Relaxed structures: Sc4InBiO

One point defect at a time was put into Sc4InBiO: O vacancy; Sc vacancy (site 2 of 3); Sc vacancy (site 3 of 3). The perfect cell has 28 atoms. Its lattice was held, and the atoms relaxed.

A neutral O vacancy in Sc4InBiO (P21/m), 28-atom cell, relaxed in r2SCAN:
27
Lattice="3.0443 -7.7865 0 6.0886 0 6.0928 -6.0886 0 6.0928" pbc="T T T"
Sc 1.525 -3.886 0.012
In 3.045 -6.102 1.522
Sc 0 -1.314 1.522
Sc 1.56 -3.897 3.072
Sc 4.527 -3.883 3.069
Sc 3.04 -6.563 4.57
Bi -0.003 -6.152 4.57
Bi 6.09 -6.109 4.57
O -3.045 -3.831 4.57
In 0.007 -1.732 4.57
Sc -3.048 -1.408 4.57
Sc 3.048 -1.307 4.57
Sc -1.524 -3.898 6.102
Sc 1.56 -3.897 6.067
Sc 4.527 -3.883 6.071
Sc 0.001 -6.357 7.612
Sc 6.09 -6.357 7.62
In 3.045 -6.102 7.618
O 0 -3.927 7.615
O 6.089 -3.927 7.617
Bi -3.045 -1.622 7.622
Bi 3.044 -1.622 7.61
Sc 0 -1.314 7.617
Sc 1.525 -3.886 9.127
Sc 4.565 -3.898 9.13
Sc 3.046 -6.52 10.662
In -0.006 -1.705 10.662

A neutral O vacancy in Sc4InBiO (P21/m), 28-atom cell, relaxed in PBEsol (doubtful: it relaxed to a cell whose proportions differ from the given one's by over 8%):
27
Lattice="3.0422 -7.5584 0 6.084 -0.0001 6.0916 -6.084 0.0001 6.0916" pbc="T T T"
Sc 1.525 -3.761 0.012
In 3.042 -5.942 1.53
O 0 -3.759 1.523
Sc 0 -1.379 1.53
Sc 1.558 -3.795 3.068
Sc 4.528 -3.755 3.068
Sc 3.044 -6.362 4.569
Bi 0.005 -6.006 4.569
Bi 6.076 -5.926 4.569
In 0.004 -1.703 4.569
Sc -3.033 -1.432 4.569
Sc 3.037 -1.28 4.569
Sc -1.526 -3.797 6.103
Sc 1.558 -3.795 6.069
Sc 4.528 -3.755 6.069
Sc 0.001 -6.112 7.616
Sc 6.085 -6.113 7.613
In 3.042 -5.942 7.608
O 0 -3.759 7.614
Bi -3.042 -1.549 7.62
Bi 3.042 -1.549 7.609
Sc 0 -1.379 7.608
Sc 1.525 -3.761 9.125
Sc 4.558 -3.797 9.126
Sc 3.038 -6.19 10.66
O 3.039 -3.804 10.66
In -0.002 -1.615 10.66

A neutral Sc vacancy (site 2 of 3) in Sc4InBiO (P21/m), 28-atom cell, relaxed in r2SCAN:
27
Lattice="3.0443 -7.7865 0 6.0886 0 6.0928 -6.0886 0 6.0928" pbc="T T T"
In 3.045 -6.099 1.51
Sc 0 -1.292 1.518
Sc 4.554 -3.859 3.054
Sc 1.537 -3.84 3.051
Sc 3.047 -6.397 4.57
Bi 6.106 -6.206 4.57
Bi -0.017 -6.136 4.57
O 3.042 -4.165 4.57
O -3.042 -3.842 4.57
In -0.011 -1.665 4.57
Sc -3.056 -1.43 4.57
Sc -4.557 -3.888 6.101
Sc -1.531 -3.865 6.103
Sc 4.554 -3.859 6.086
Sc 1.537 -3.84 6.088
Sc 0.001 -6.336 7.611
Sc 6.09 -6.336 7.621
In 3.045 -6.099 7.629
O 0.002 -3.948 7.616
O 6.091 -3.948 7.616
Bi 3.046 -1.616 7.565
Sc 0 -1.292 7.621
Bi -3.043 -1.616 7.668
Sc 1.531 -3.888 9.131
Sc 4.557 -3.865 9.129
Sc 3.044 -6.506 10.662
In 0.004 -1.699 10.662

A neutral Sc vacancy (site 2 of 3) in Sc4InBiO (P21/m), 28-atom cell, relaxed in PBEsol (doubtful: it relaxed to a cell whose proportions differ from the given one's by over 8%):
27
Lattice="3.0422 -7.5584 0 6.084 -0.0001 6.0916 -6.084 0.0001 6.0916" pbc="T T T"
Sc 1.519 -3.775 0.001
In 3.042 -5.935 1.522
O 0.002 -3.762 1.52
Sc 0.001 -1.363 1.521
Sc 1.54 -3.73 3.058
Sc 4.554 -3.743 3.066
Sc 3.043 -6.208 4.569
Bi 6.096 -6.092 4.569
Bi -0.004 -5.986 4.569
O 3.044 -4.006 4.569
In -0.014 -1.621 4.569
Sc -3.051 -1.438 4.569
Sc -1.529 -3.762 6.104
Sc 1.54 -3.73 6.08
Sc 4.554 -3.743 6.071
Sc 0 -6.101 7.598
Sc 6.084 -6.101 7.631
In 3.042 -5.935 7.615
O 0.002 -3.762 7.617
Bi 3.043 -1.547 7.563
Sc 0.001 -1.363 7.616
Bi -3.041 -1.547 7.666
Sc 1.519 -3.775 9.136
Sc 4.555 -3.762 9.125
Sc 3.047 -6.191 10.66
O 3.041 -3.798 10.66
In 0.006 -1.608 10.66

A neutral Sc vacancy (site 3 of 3) in Sc4InBiO (P21/m), 28-atom cell, relaxed in r2SCAN:
27
Lattice="3.0443 -7.7865 0 6.0886 0 6.0928 -6.0886 0 6.0928" pbc="T T T"
Sc 1.522 -3.893 0
In 3.002 -6.15 1.5
O 0.008 -3.866 1.519
Sc -0.007 -1.341 1.561
Sc -1.522 -3.893 3.046
Sc 1.686 -3.884 3.014
Sc 3.073 -6.581 4.516
Sc 3.101 -1.466 4.523
Sc -3.036 -1.402 4.546
Bi 6.078 -6.185 4.595
Bi 0.03 -6.133 4.564
O 2.994 -3.63 4.627
In -0.014 -1.738 4.614
Sc 4.608 -3.881 5.928
Sc 1.522 -3.893 6.093
Sc -1.564 -3.905 6.258
Sc 6.081 -6.384 7.64
In 3.058 -6.048 7.571
O 0.051 -4.157 7.558
Bi 3.014 -1.653 7.622
Bi -3.034 -1.601 7.59
Sc -0.057 -6.321 7.663
Sc -0.029 -1.206 7.669
Sc 1.359 -3.903 9.171
Sc 3.051 -6.445 10.625
O 3.036 -3.921 10.667
In 0.042 -1.637 10.685

A neutral Sc vacancy (site 3 of 3) in Sc4InBiO (P21/m), 28-atom cell, relaxed in PBEsol (doubtful: it relaxed to a cell whose proportions differ from the given one's by over 8%):
27
Lattice="3.0422 -7.5584 0 6.084 -0.0001 6.0916 -6.084 0.0001 6.0916" pbc="T T T"
Sc 1.521 -3.779 0
In 3.006 -5.957 1.484
O 0.003 -3.756 1.523
Sc 0 -1.374 1.557
Sc -1.521 -3.779 3.046
Sc 1.621 -3.768 3.015
Sc 3.088 -6.109 4.489
Sc 3.118 -1.513 4.515
Sc -3.028 -1.444 4.546
Bi 0.012 -5.986 4.591
Bi 6.086 -6.03 4.585
O 3.015 -3.794 4.592
In 0.015 -1.611 4.597
Sc 4.596 -3.79 5.991
Sc 1.521 -3.779 6.092
Sc -1.554 -3.768 6.192
Sc 6.07 -6.115 7.637
In 3.027 -5.948 7.586
O 0.027 -3.765 7.591
Bi 3.031 -1.572 7.592
Bi -3.043 -1.529 7.598
Sc -0.076 -6.045 7.668
Sc -0.046 -1.449 7.695
Sc 1.421 -3.79 9.168
Sc 3.042 -6.184 10.627
O 3.039 -3.803 10.66
In 0.036 -1.601 10.699
